Relaxed structures from a DFT study of N on O's site in ZnInGaO4 (R3m)

They can include metastable forms and reference structures, such as a clean host or a free molecule. Learned potentials proposed many of the starting structures, and made any amorphous part.

A periodic cell (Ga9In9NO35Zn9, charge -1), relaxed in r2SCAN:
63
Lattice="-4.966 -8.6013 0 4.966 -8.6013 0 -1.6553 -4.7785 8.5883" pbc="T T T"
O 0.004 -15.291 0.546
O 3.313 -9.557 0.546
O -1.652 -6.702 0.546
O 1.653 -6.688 0.544
O 0.014 -3.816 0.545
O -1.663 -12.424 0.591
O 1.657 -12.424 0.571
O -3.302 -9.561 0.562
O -0.003 -9.544 0.591
O 0.003 -17.201 2.476
Ga 0.008 -15.288 2.517
O -1.651 -14.341 2.485
O 1.668 -14.333 2.478
Ga -1.652 -12.43 2.544
Ga 1.659 -12.421 2.52
O -3.307 -11.463 2.538
O 0 -11.464 2.539
O 3.318 -11.475 2.477
Ga -3.314 -9.553 2.533
Ga 0.011 -9.55 2.542
Ga 3.315 -9.561 2.516
O -1.657 -8.602 2.538
O 1.667 -8.597 2.492
Ga -1.654 -6.689 2.514
Ga 1.651 -6.685 2.513
O -0.008 -5.726 2.465
Ga 0.002 -3.82 2.514
O -1.65 -18.202 4.437
O -3.351 -15.263 4.435
O 0.038 -15.27 4.44
O -1.654 -12.452 4.492
O -4.976 -12.427 4.461
O 1.665 -12.426 4.465
O -3.337 -9.539 4.487
O 0.027 -9.539 4.491
O -1.653 -6.675 4.461
In -3.315 -11.466 5.536
In 0.005 -11.467 5.545
In -1.657 -8.593 5.537
In -0.035 -17.181 5.604
In -1.657 -14.374 5.597
In 1.653 -14.333 5.552
In 3.31 -11.464 5.554
In 1.693 -8.578 5.593
In 0.001 -5.729 5.551
N -1.656 -16.243 6.624
O 0.019 -13.351 6.619
O -3.336 -13.348 6.613
O -4.955 -10.547 6.616
O -1.659 -10.508 6.6
O 1.644 -10.539 6.619
O -3.277 -7.633 6.618
O -0.034 -7.632 6.611
O -1.657 -4.774 6.612
Zn -1.67 -16.244 8.528
Zn -3.308 -19.104 8.583
Zn 1.648 -16.251 8.578
Zn -4.951 -16.247 8.57
Zn -3.301 -13.391 8.572
Zn -0.007 -13.387 8.58
Zn -4.963 -10.503 8.577
Zn -1.657 -10.51 8.573
Zn -1.649 -4.781 8.58

A periodic cell (Ga9In9NO35Zn9, charge +1, atomic moments summing to 1.6 μB), relaxed in r2SCAN:
63
Lattice="-4.966 -8.6013 0 4.966 -8.6013 0 -1.6553 -4.7785 8.5883" pbc="T T T"
Zn -0.015 -11.46 0.146
O -1.687 -12.438 0.537
O 1.664 -12.425 0.528
O -3.305 -9.559 0.542
O -0.004 -9.523 0.531
O 0.008 -15.293 0.552
O 3.319 -9.556 0.552
O -1.653 -6.677 0.559
O 1.653 -6.687 0.56
O -0.009 -3.827 0.559
O -0.003 -11.465 2.373
O 0.009 -17.204 2.51
Ga 0.006 -15.295 2.518
O -1.649 -14.339 2.505
O 1.657 -14.329 2.505
Ga -1.673 -12.436 2.529
Ga 1.668 -12.427 2.537
O -3.309 -11.471 2.503
O 3.309 -11.464 2.504
Ga -3.303 -9.558 2.505
Ga 3.32 -9.552 2.517
Ga 0.002 -9.536 2.528
O -1.648 -8.598 2.501
O 1.66 -8.604 2.501
Ga -1.649 -6.685 2.525
Ga 1.667 -6.695 2.53
O 0.019 -5.742 2.532
Ga 0.002 -3.826 2.525
O -1.651 -18.136 4.486
O -3.275 -15.313 4.511
O -0.009 -15.303 4.484
O -4.965 -12.417 4.473
O -1.627 -12.406 4.462
O 1.633 -12.406 4.463
O -3.293 -9.564 4.46
O 0.001 -9.589 4.463
O -1.656 -6.693 4.474
In 0.045 -17.225 5.493
In 1.661 -14.329 5.543
In -3.308 -11.462 5.534
In 3.311 -11.472 5.546
In -1.657 -8.603 5.536
In -0.002 -5.731 5.54
In -1.633 -14.285 5.559
In -0.001 -11.467 5.59
In 1.622 -8.642 5.558
O -3.314 -13.364 6.598
O 0.021 -13.367 6.617
O -4.972 -10.489 6.598
O -1.665 -10.503 6.609
O 1.657 -10.531 6.617
O -3.332 -7.647 6.601
O -0.009 -7.648 6.601
O -1.656 -4.775 6.598
N -1.699 -16.215 6.747
Zn -3.327 -13.354 8.567
Zn 0.021 -13.367 8.583
Zn -4.963 -10.523 8.568
Zn -1.652 -10.512 8.58
Zn 1.657 -10.534 8.585
Zn -3.297 -7.635 8.57
Zn -0.028 -7.643 8.57
Zn -1.651 -4.777 8.568

A periodic cell (Ga9In9NO35Zn9, atomic moments summing to 0.8 μB), relaxed in r2SCAN:
63
Lattice="-4.966 -8.6013 0 4.966 -8.6013 0 -1.6553 -4.7785 8.5883" pbc="T T T"
Zn 1.671 -8.589 0.007
Zn 3.313 -5.747 0.011
Zn -0.032 -11.454 0.076
O 1.653 -12.414 0.522
O -0.006 -9.527 0.548
O 0.007 -15.29 0.563
O -1.688 -12.43 0.557
O -3.304 -9.555 0.56
O 3.318 -9.55 0.563
O -1.648 -6.682 0.562
O 1.649 -6.683 0.567
O 0.001 -3.82 0.563
O -0.006 -11.461 2.415
O 0.004 -17.196 2.5
Ga 0.008 -15.286 2.538
O -1.651 -14.335 2.498
O 1.663 -14.32 2.492
Ga -1.665 -12.431 2.542
Ga 1.659 -12.417 2.523
O -3.306 -11.462 2.529
O 3.308 -11.465 2.493
Ga -3.312 -9.548 2.532
Ga 0.005 -9.54 2.537
Ga 3.317 -9.549 2.537
O -1.65 -8.598 2.523
O 1.659 -8.597 2.497
Ga -1.648 -6.681 2.523
Ga 1.664 -6.689 2.54
O 0.014 -5.734 2.518
Ga 0.002 -3.82 2.524
O -1.662 -18.164 4.479
O -3.292 -15.301 4.499
O 0.013 -15.274 4.476
O -4.972 -12.425 4.467
O -1.635 -12.427 4.482
O 1.643 -12.411 4.459
O 0.015 -9.57 4.479
O -3.322 -9.544 4.484
O -1.651 -6.679 4.466
In 1.661 -14.326 5.546
In -3.312 -11.46 5.531
In 3.31 -11.468 5.549
In -1.658 -8.596 5.53
In 0.001 -5.729 5.546
In 0.001 -17.195 5.604
In -1.636 -14.321 5.613
In 0.004 -11.466 5.575
In 1.652 -8.62 5.611
O 0.032 -13.351 6.631
O -3.328 -13.348 6.605
O -4.959 -10.541 6.614
O -1.66 -10.503 6.607
O 1.651 -10.545 6.633
O -3.275 -7.627 6.614
O -0.029 -7.639 6.605
O -1.654 -4.773 6.609
N -1.651 -16.243 6.669
Zn -6.616 -13.374 8.582
Zn -3.321 -13.364 8.568
Zn -4.965 -10.522 8.576
Zn -1.651 -10.507 8.578
Zn -3.298 -7.627 8.575
Zn -0.015 -7.635 8.569

A periodic cell (Ga9In9NO35Zn9, charge -1), relaxed in r2SCAN:
63
Lattice="-4.966 -8.6013 0 4.966 -8.6013 0 -1.6553 -4.7785 8.5883" pbc="T T T"
Zn -3.308 -11.464 0
Zn 0.063 -11.505 -0.001
Zn -1.656 -8.605 0
Zn -0.011 -5.728 0.004
O 1.662 -6.695 0.545
O 0.009 -15.305 0.552
O -1.663 -12.417 0.558
N 1.658 -12.427 0.564
O -3.316 -9.553 0.553
O -0.008 -9.553 0.557
O 3.325 -9.557 0.553
O -1.668 -6.701 0.552
O 0.004 -3.806 0.551
O 0.009 -17.206 2.509
Ga 0.007 -15.299 2.518
O -1.649 -14.336 2.499
Ga -1.654 -12.42 2.521
Ga 1.656 -12.423 2.464
O -3.306 -11.461 2.515
Ga -3.311 -9.554 2.528
Ga -0.001 -9.557 2.521
Ga 3.322 -9.557 2.519
O -1.657 -8.607 2.515
O 1.66 -8.604 2.503
Ga -1.655 -6.695 2.516
Ga 1.66 -6.691 2.517
O 0.005 -5.735 2.478
Ga 0.005 -3.818 2.515
O 1.659 -14.386 2.62
O -0.042 -11.442 2.608
O 3.357 -11.444 2.616
O 1.651 -12.42 4.449
O -1.655 -18.123 4.483
O -3.314 -15.287 4.468
O -0.031 -15.309 4.482
O -4.933 -12.457 4.474
O -1.675 -12.442 4.487
O -3.308 -9.557 4.483
O 0.005 -9.53 4.489
O -1.609 -6.703 4.475
In 1.658 -14.333 5.478
In -3.308 -11.473 5.55
In 0.003 -11.469 5.514
In 3.31 -11.47 5.483
In -0.003 -17.199 5.581
In -1.658 -14.336 5.554
In -1.65 -8.599 5.553
In 1.656 -8.597 5.554
In 0.006 -5.737 5.559
O -1.684 -16.229 6.602
O -3.311 -13.384 6.622
O 0.011 -13.377 6.596
O -4.977 -10.542 6.572
O -1.65 -10.514 6.614
O 1.658 -10.52 6.598
O -3.291 -7.618 6.573
O 0.005 -7.641 6.623
O -1.664 -4.773 6.582
Zn -3.291 -19.108 8.573
Zn -0.006 -19.04 8.562
Zn 1.587 -16.277 8.563
Zn 0.005 -13.4 8.569
Zn -1.66 -4.777 8.552

A periodic cell (Ga9In9NO35Zn9, charge +1, atomic moments summing to 1.7 μB), relaxed in r2SCAN:
63
Lattice="-4.966 -8.6013 0 4.966 -8.6013 0 -1.6553 -4.7785 8.5883" pbc="T T T"
O 0.017 -15.28 0.548
O -1.639 -12.421 0.542
O -3.304 -9.561 0.547
O 0.008 -9.565 0.542
O 3.309 -9.579 0.545
O -1.657 -6.678 0.548
O -0.013 -3.819 0.543
N 1.67 -12.419 0.566
O 1.657 -6.689 0.553
O -0.004 -17.204 2.476
Ga -0.005 -15.297 2.531
O -1.65 -14.335 2.488
O 1.658 -14.35 2.497
Ga -1.659 -12.427 2.531
O -3.311 -11.477 2.481
O -0.005 -11.464 2.478
O 3.307 -11.476 2.489
Ga -3.308 -9.559 2.516
Ga 0.004 -9.551 2.531
Ga 3.31 -9.557 2.526
O -1.647 -8.599 2.481
O 1.66 -8.603 2.491
Ga -1.646 -6.692 2.536
Ga 1.659 -6.689 2.528
O 0.003 -5.732 2.495
Ga 0.003 -3.826 2.53
Ga 1.645 -12.434 2.59
O -1.651 -18.166 4.475
O -3.304 -15.292 4.479
O 0.002 -15.292 4.476
O -4.972 -12.413 4.479
O -1.649 -12.421 4.472
O 1.65 -12.423 4.499
O -3.312 -9.558 4.464
O 0.003 -9.565 4.472
O -1.655 -6.688 4.479
In 0.002 -17.202 5.539
In -1.654 -14.329 5.55
In -3.307 -11.465 5.544
In -1.651 -8.604 5.54
In 1.653 -8.604 5.547
In 1.655 -14.336 5.56
In -0.007 -11.463 5.574
In 3.309 -11.466 5.568
In 0.001 -5.731 5.555
O -1.65 -16.249 6.623
O -3.31 -13.371 6.612
O -0.002 -13.381 6.614
O -4.963 -10.497 6.632
O -1.666 -10.504 6.612
O 1.655 -10.506 6.616
O -3.312 -7.649 6.607
O -0.002 -7.647 6.609
O -1.658 -4.774 6.619
Zn -1.675 -16.228 8.58
Zn -3.311 -13.382 8.578
Zn 0.009 -13.37 8.579
Zn -4.958 -10.544 8.584
Zn -1.644 -10.515 8.578
Zn 1.653 -10.52 8.583
Zn -3.285 -7.634 8.556
Zn 0.003 -7.645 8.574
Zn -1.649 -4.784 8.583

A periodic cell (Ga9In9NO35Zn9, atomic moments summing to 0.8 μB), relaxed in r2SCAN:
63
Lattice="-4.966 -8.6013 0 4.966 -8.6013 0 -1.6553 -4.7785 8.5883" pbc="T T T"
Zn -1.66 -8.582 0.003
Zn -0.028 -5.717 0.008
Zn 1.639 -2.872 0.002
O -1.65 -12.428 0.541
O -3.31 -9.557 0.546
O 0.007 -9.554 0.541
O -1.707 -6.66 0.548
O 1.639 -6.68 0.546
O -0.049 -3.791 0.546
O -0.008 -15.31 0.556
N 1.668 -12.431 0.564
O 3.322 -9.537 0.556
O 0.012 -17.208 2.512
Ga -0.002 -15.302 2.527
O -1.654 -14.337 2.494
Ga -1.651 -12.428 2.52
Ga 1.675 -12.433 2.526
O -3.304 -11.473 2.479
O -0.004 -11.463 2.48
Ga -3.304 -9.558 2.519
Ga 0.008 -9.554 2.52
Ga 3.321 -9.546 2.528
O -1.645 -8.6 2.478
O 1.659 -8.597 2.498
Ga -1.659 -6.69 2.526
Ga 1.654 -6.686 2.522
O -0.003 -5.729 2.472
Ga 0.001 -3.814 2.526
O 1.653 -14.368 2.591
O 3.339 -11.446 2.583
O -1.658 -18.132 4.482
O -3.313 -15.287 4.475
O -0.024 -15.302 4.483
O -4.938 -12.443 4.477
O -1.65 -12.422 4.47
O 1.642 -12.413 4.47
O -3.296 -9.564 4.47
O 0.001 -9.561 4.471
O -1.622 -6.704 4.477
In -1.655 -14.331 5.549
In 1.657 -14.336 5.5
In 3.313 -11.466 5.506
In 1.653 -8.601 5.548
In 0.003 -17.204 5.551
In -3.303 -11.471 5.551
In 0 -11.466 5.558
In -1.648 -8.604 5.553
In 0.007 -5.737 5.564
O -1.662 -16.241 6.614
O -3.302 -13.377 6.622
O 0.008 -13.381 6.602
O -4.972 -10.524 6.587
O -1.657 -10.51 6.622
O 1.66 -10.514 6.605
O 0.005 -7.651 6.622
O -3.303 -7.631 6.587
O -1.662 -4.773 6.586
Zn -0.062 -19.078 8.561
Zn -1.664 -16.239 8.568
Zn 1.595 -16.207 8.561
Zn 0.009 -13.369 8.569
Zn 1.652 -10.524 8.574
Zn -1.649 -4.781 8.553

A periodic cell (Ga9In9NO35Zn9, charge -1), relaxed in r2SCAN:
63
Lattice="-4.966 -8.6013 0 4.966 -8.6013 0 -1.6553 -4.7785 8.5883" pbc="T T T"
Zn -0.001 -17.202 0.144
O 0.004 -15.206 0.491
O -1.647 -12.417 0.548
O -3.24 -9.599 0.492
O -0.004 -9.569 0.549
O 3.24 -9.604 0.492
O 1.648 -12.42 0.559
O -1.654 -6.687 0.551
O 1.65 -6.687 0.562
O -0.004 -3.828 0.551
N 0.001 -17.201 2.412
Ga 0.007 -15.328 2.507
O -1.653 -14.333 2.509
O 1.661 -14.33 2.504
Ga -1.653 -12.425 2.517
Ga 1.664 -12.428 2.537
O -3.308 -11.477 2.502
O 0.007 -11.472 2.521
O 3.31 -11.474 2.506
Ga 0.002 -9.557 2.518
Ga -3.345 -9.537 2.498
Ga 3.349 -9.543 2.506
O -1.646 -8.598 2.506
O 1.655 -8.604 2.505
Ga -1.663 -6.69 2.533
Ga 1.662 -6.693 2.531
O -0.001 -5.733 2.507
Ga -0.003 -3.815 2.533
O -1.693 -18.193 4.5
O -3.32 -15.286 4.483
O 0.012 -15.24 4.501
O -4.974 -12.433 4.492
O -1.654 -12.42 4.47
O 1.667 -12.431 4.497
O -3.266 -9.584 4.482
O -0.001 -9.56 4.47
O -1.653 -6.678 4.492
In 0.003 -17.203 5.44
In -1.651 -14.331 5.536
In -3.305 -11.463 5.54
In -0.001 -11.467 5.535
In -1.657 -8.608 5.538
In 1.654 -8.606 5.538
In 1.658 -14.329 5.598
In 3.307 -11.473 5.596
In -0.009 -5.73 5.582
O -1.649 -16.249 6.587
O -3.298 -13.369 6.599
O -0.02 -13.355 6.617
O -4.951 -10.49 6.588
O -1.645 -10.517 6.619
O 1.625 -10.507 6.615
O -3.321 -7.669 6.588
O -0.003 -7.661 6.6
O -1.655 -4.778 6.677
Zn -1.647 -16.253 8.555
Zn -3.298 -13.373 8.572
Zn -0.013 -13.377 8.583
Zn -4.955 -10.492 8.558
Zn -1.655 -10.514 8.585
Zn 1.645 -10.504 8.581
Zn -3.323 -7.666 8.558
Zn -0.001 -7.662 8.574

A periodic cell (Ga9In9NO35Zn9, charge +1), relaxed in r2SCAN:
63
Lattice="-4.966 -8.6013 0 4.966 -8.6013 0 -1.6553 -4.7785 8.5883" pbc="T T T"
Zn -0.004 -11.466 0.006
Zn -3.282 -5.723 0.011
Zn -1.65 -2.897 0.011
Zn 0.008 -17.204 0.15
O -0.001 -15.257 0.509
O -3.274 -9.579 0.516
O 3.284 -9.573 0.51
O -1.656 -12.415 0.565
O 1.652 -12.422 0.561
O -0.007 -9.561 0.566
O -1.652 -6.688 0.574
O 1.649 -6.689 0.555
O 0 -3.829 0.574
N -0.005 -17.201 2.283
Ga 0.004 -15.262 2.542
O -1.65 -14.333 2.494
O 1.657 -14.327 2.5
Ga -1.65 -12.423 2.537
O -3.31 -11.477 2.528
O 0.012 -11.476 2.53
O 3.305 -11.474 2.499
Ga -3.284 -9.573 2.524
Ga 0.002 -9.562 2.536
Ga 3.289 -9.576 2.548
O -1.649 -8.598 2.526
O 1.657 -8.608 2.495
Ga 1.656 -6.69 2.538
O 0.004 -5.737 2.521
Ga 1.659 -12.426 2.557
Ga -1.651 -6.683 2.553
Ga -0.004 -3.83 2.554
O -1.616 -18.15 4.485
O -3.305 -15.295 4.484
O 0.012 -15.335 4.481
O -4.994 -12.437 4.513
O -1.65 -12.431 4.483
O 1.685 -12.442 4.521
O 0.006 -9.559 4.482
O -3.357 -9.531 4.468
O -1.658 -6.66 4.512
In -1.658 -14.341 5.55
In -3.314 -11.472 5.538
In 0.001 -11.469 5.549
In -1.654 -8.597 5.538
In 1.657 -8.597 5.549
In -0.003 -17.203 5.633
In 1.66 -14.339 5.603
In 3.315 -11.471 5.607
In 0.007 -5.738 5.597
O -1.665 -16.241 6.627
O -3.303 -13.372 6.612
O -0.008 -13.387 6.617
O -4.955 -10.521 6.634
O -1.67 -10.504 6.601
O 1.654 -10.501 6.616
O -3.299 -7.65 6.634
O -0.003 -7.656 6.612
O -1.653 -4.782 6.767
Zn -3.285 -13.357 8.572
Zn -0.03 -13.363 8.587
Zn -1.661 -10.512 8.576
Zn 1.624 -10.493 8.585
Zn -0.008 -7.679 8.571

A periodic cell (Ga9In9NO35Zn9, atomic moments summing to 0.7 μB), relaxed in r2SCAN:
63
Lattice="-4.966 -8.6013 0 4.966 -8.6013 0 -1.6553 -4.7785 8.5883" pbc="T T T"
Zn -0.003 -11.469 0.007
Zn -4.959 -8.605 0.019
Zn 1.654 -8.604 -0.001
Zn -3.302 -5.732 0.011
Zn 0.001 -5.739 0.004
Zn -1.653 -2.878 0.011
O 0.001 -15.286 0.538
O -3.294 -9.569 0.534
O 3.308 -9.563 0.539
O -1.659 -12.425 0.563
O 1.651 -12.422 0.562
O -0.002 -9.556 0.563
O -1.652 -6.694 0.572
O 1.658 -6.694 0.568
O 0.003 -3.828 0.571
N 0.004 -17.204 2.485
Ga 0.004 -15.275 2.539
O -1.65 -14.329 2.522
O 1.658 -14.326 2.514
Ga -1.654 -12.423 2.531
Ga 1.654 -12.423 2.543
O -3.304 -11.474 2.527
O 0.003 -11.47 2.518
O 3.304 -11.475 2.514
Ga -3.292 -9.567 2.528
Ga 0 -9.558 2.531
Ga 3.299 -9.569 2.54
O -1.647 -8.605 2.526
O 1.653 -8.61 2.522
Ga -1.657 -6.691 2.544
Ga 1.661 -6.693 2.538
O 0.004 -5.737 2.523
Ga 0 -3.822 2.544
O -1.642 -18.157 4.501
O -3.308 -15.293 4.487
O 0.006 -15.304 4.5
O -4.971 -12.424 4.491
O -1.65 -12.422 4.485
O 1.657 -12.425 4.495
O 0 -9.562 4.485
O -3.322 -9.55 4.493
O -1.658 -6.686 4.491
In -0.001 -17.202 5.606
In -1.654 -14.336 5.552
In 1.657 -14.334 5.576
In -3.312 -11.464 5.551
In -0.002 -11.467 5.56
In 3.311 -11.469 5.577
In -1.659 -8.602 5.551
In 1.657 -8.602 5.552
In -0.002 -5.732 5.567
O -1.665 -16.24 6.628
O -3.308 -13.374 6.608
O -0.006 -13.378 6.619
O -4.963 -10.516 6.631
O -1.66 -10.51 6.621
O 1.65 -10.507 6.619
O -3.306 -7.645 6.631
O -0.003 -7.649 6.608
O -1.656 -4.777 6.629
Zn -3.302 -13.372 8.574
Zn 1.652 -10.512 8.587
Zn -0.005 -7.66 8.573

A periodic cell (Ga9In9NO35Zn9, charge -1), relaxed in r2SCAN:
63
Lattice="-4.966 -8.6013 0 4.966 -8.6013 0 -1.6553 -4.7785 8.5883" pbc="T T T"
Zn -1.656 -8.62 0.018
Zn 1.651 -8.615 0.024
Zn -0.001 -5.756 0.009
Zn 3.301 -5.75 0.022
Zn 1.653 -2.887 0.017
Zn -4.966 -8.616 0.055
O 0.008 -15.284 0.52
O -3.3 -9.582 0.529
O 3.297 -9.598 0.517
O -1.666 -6.697 0.548
O -0.017 -3.843 0.547
O -1.639 -12.428 0.552
O 1.64 -12.434 0.57
O -0.004 -9.599 0.552
O 1.643 -6.702 0.58
Ga 0.001 -15.342 2.528
O -1.659 -14.348 2.487
O 1.655 -14.347 2.501
Ga -1.659 -12.442 2.535
Ga 1.652 -12.446 2.548
O -3.314 -11.497 2.475
O 3.301 -11.495 2.501
Ga -3.35 -9.555 2.528
Ga -0.005 -9.577 2.534
Ga 3.34 -9.565 2.526
O -1.651 -8.616 2.477
O 1.648 -8.626 2.482
Ga -1.673 -6.708 2.532
Ga 1.654 -6.713 2.546
O -0.01 -5.75 2.522
Ga -0.012 -3.831 2.531
O -0.002 -11.488 2.554
N -0.008 -17.218 2.683
O -3.314 -15.307 4.491
O -0.003 -15.174 4.512
O -4.969 -12.438 4.49
O -1.672 -12.445 4.489
O 1.664 -12.445 4.504
O -3.198 -9.641 4.498
O -0.004 -9.559 4.488
O 3.191 -9.64 4.509
O -1.661 -6.707 4.491
In -0.007 -17.217 5.283
In -0.006 -11.481 5.535
In -1.654 -14.341 5.582
In 1.646 -14.343 5.599
In -3.309 -11.482 5.581
In 3.299 -11.479 5.598
In -1.656 -8.623 5.578
In 1.646 -8.625 5.582
In -0.008 -5.747 5.55
O -1.633 -16.277 6.573
O -3.32 -13.395 6.627
O -0.014 -13.357 6.649
O -4.963 -10.481 6.575
O -1.638 -10.539 6.641
O 1.616 -10.536 6.648
O -3.35 -7.689 6.574
O -0.006 -7.655 6.626
O -1.653 -4.794 6.64
Zn -0.002 -19.104 8.548
Zn -1.642 -16.275 8.536
Zn -3.336 -7.679 8.547

A periodic cell (Ga25In25NO99Zn25, charge -1), relaxed in r2SCAN:
175
Lattice="-8.2766 -4.7785 8.5883 0 9.557 8.5883 -8.2766 4.7785 -8.5883" pbc="T T T"
Zn -8.276 4.778 -8.455
N -8.277 4.779 -6.174
Ga -9.894 3.843 -6.089
Ga -6.658 3.844 -6.088
Ga -8.275 6.647 -6.088
O -9.97 3.8 -4.089
O -6.583 3.8 -4.091
O -8.276 6.735 -4.089
In -8.276 4.778 -3.123
In -13.242 1.911 -3.043
In -9.934 1.912 -3.032
In -6.619 1.912 -3.033
In -3.311 1.911 -3.043
In -11.588 4.776 -3.032
In -4.965 4.777 -3.034
In -9.93 7.647 -3.033
In -6.622 7.647 -3.031
In -8.276 10.512 -3.043
O -11.599 2.86 -1.965
O -8.276 2.873 -1.984
O -4.955 2.861 -1.966
O -9.926 5.731 -1.984
O -6.626 5.73 -1.984
O -8.276 8.615 -1.965
Zn -13.223 0.002 -0.006
Zn -9.924 0.002 -0.005
Zn -11.584 2.868 -0.003
Zn -8.275 2.875 -0.024
Zn -4.966 2.867 -0.004
Zn -9.925 5.73 -0.024
Zn -6.627 5.729 -0.024
Zn -8.276 8.598 -0.003
Zn -4.963 8.594 -0.004
Zn -6.613 11.45 -0.005
O -13.233 1.916 0.555
O -9.925 1.914 0.558
O -6.626 1.913 0.559
O -3.317 1.915 0.556
O -11.582 4.783 0.559
O -8.276 4.779 0.563
O -4.97 4.782 0.559
O -9.933 7.639 0.559
O -6.619 7.638 0.558
O -8.277 10.502 0.555
Ga -11.59 -0.953 2.529
Ga -8.275 -0.959 2.537
Ga -4.961 -0.954 2.529
O -13.233 -0.001 2.51
O -9.926 0.003 2.516
O -6.624 0.002 2.517
O -3.317 -0.003 2.51
Ga -13.251 1.905 2.528
Ga -9.93 1.912 2.528
Ga -6.62 1.912 2.528
Ga -3.299 1.904 2.529
O -14.893 2.873 2.509
O -11.584 2.867 2.513
O -8.275 2.868 2.516
O -4.965 2.866 2.514
O -1.656 2.873 2.511
Ga -14.896 4.773 2.53
Ga -11.585 4.777 2.528
Ga -8.275 4.778 2.529
Ga -4.965 4.777 2.528
Ga -1.654 4.773 2.529
O -13.236 5.735 2.517
O -9.929 5.732 2.517
O -6.621 5.732 2.516
O -3.314 5.735 2.517
Ga -13.244 7.646 2.537
Ga -9.93 7.644 2.529
Ga -6.621 7.644 2.528
Ga -3.307 7.646 2.537
O -11.585 8.595 2.517
O -8.275 8.598 2.513
O -4.965 8.595 2.516
Ga -11.582 10.514 2.53
Ga -8.275 10.523 2.528
Ga -4.97 10.514 2.529
O -9.935 11.461 2.51
O -6.616 11.461 2.509
O -11.583 -0.954 4.479
O -8.277 -0.965 4.488
O -4.97 -0.955 4.48
O -13.238 1.915 4.483
O -9.93 1.915 4.481
O -6.623 1.915 4.482
O -3.315 1.913 4.483
O -14.894 4.781 4.48
O -11.583 4.778 4.482
O -8.276 4.778 4.483
O -4.97 4.778 4.482
O -1.658 4.781 4.48
O -13.25 7.65 4.488
O -9.93 7.642 4.482
O -6.624 7.642 4.481
O -3.303 7.65 4.488
O -11.588 10.508 4.48
O -8.277 10.507 4.483
O -4.966 10.508 4.479
In -9.933 0 5.549
In -6.619 -0.001 5.549
In -13.244 5.733 5.55
In -3.309 5.733 5.549
In -11.586 8.603 5.549
In -4.966 8.602 5.549
In -8.276 -2.877 5.602
In -11.591 2.865 5.552
In -8.276 2.866 5.557
In -4.962 2.865 5.553
In -9.932 5.734 5.557
In -6.62 5.734 5.557
In -14.906 8.606 5.602
In -8.277 8.605 5.552
In -1.646 8.606 5.602
O -9.947 -1.9 6.607
O -6.606 -1.9 6.608
O -11.585 0.959 6.616
O -8.277 0.957 6.615
O -4.968 0.959 6.617
O -13.238 3.823 6.617
O -9.932 3.823 6.618
O -6.621 3.823 6.618
O -3.314 3.823 6.617
O -14.895 6.671 6.609
O -11.586 6.689 6.615
O -8.277 6.69 6.618
O -4.967 6.689 6.615
O -1.658 6.671 6.608
O -13.225 9.564 6.608
O -9.93 9.553 6.617
O -6.623 9.553 6.616
O -3.328 9.564 6.608
Zn -9.942 -1.897 8.581
Zn -6.609 -1.897 8.582
Zn -11.591 0.96 8.582
Zn -8.276 0.955 8.585
Zn -4.961 0.96 8.583
Zn -9.93 3.823 8.586
Zn -6.622 3.823 8.586
Zn -3.312 3.816 8.584
Zn -11.587 6.689 8.585
Zn -8.276 6.688 8.586
Zn -4.965 6.689 8.585
Zn -1.661 6.672 8.581
Zn -6.627 9.558 8.582
Zn -3.329 9.558 8.582
O -8.276 -2.781 9.081
O -9.938 0.02 9.147
O -6.614 0.02 9.147
O -13.227 5.717 9.147
O -3.324 5.718 9.148
O -14.822 8.558 9.084
O -11.565 8.596 9.147
O -4.987 8.596 9.147
O -1.729 8.558 9.081
O -11.583 2.868 9.153
O -8.276 2.869 9.151
O -4.969 2.868 9.153
O -9.929 5.733 9.151
O -6.623 5.733 9.151
O -8.275 8.598 9.152
O -8.275 0.959 11.106
Ga -8.275 2.868 11.127
O -9.93 3.822 11.097
O -6.62 3.822 11.097
Ga -9.929 5.732 11.127
Ga -6.622 5.732 11.127
O -11.583 6.687 11.105
O -8.275 6.688 11.097
O -4.968 6.687 11.106
O -8.276 2.879 13.08
O -9.922 5.728 13.08
O -6.631 5.728 13.08
O -8.276 4.778 15.259
